Relaxed structures: Fe

The outermost plane of Fe on both faces of a (001) film of Fe was replaced by Co or Cu. The film has 5 atoms in its cell. They relaxed, at the in-plane lattice that an earlier step gave it.

A (001) film of Fe, about 9 Å thick, spin-polarized, relaxed in PBE (VASP):
5
Lattice="2.4602 0 0 0 2.4602 0 0 0 19.9953" pbc="T T F"
Fe 1.23 1.23 6.079
Fe 0 0 8.007
Fe 1.23 1.23 9.998
Fe 0 0 11.988
Fe 1.23 1.23 13.916

A (001) film of Fe, about 9 Å thick, with Co for the outermost Fe, spin-polarized, relaxed in PBE (VASP):
5
Lattice="2.4602 0 0 0 2.4602 0 0 0 20.831" pbc="T T F"
Co 1.23 1.23 6.591
Fe 0 0 8.445
Fe 1.23 1.23 10.415
Fe 0 0 12.386
Co 1.23 1.23 14.24

A (001) film of Fe, about 9 Å thick, with Cu for the outermost Fe, spin-polarized, relaxed in PBE (VASP):
5
Lattice="2.4602 0 0 0 2.4602 0 0 0 20.831" pbc="T T F"
Cu 1.23 1.23 6.572
Fe 0 0 8.454
Fe 1.23 1.23 10.415
Fe 0 0 12.377
Cu 1.23 1.23 14.259
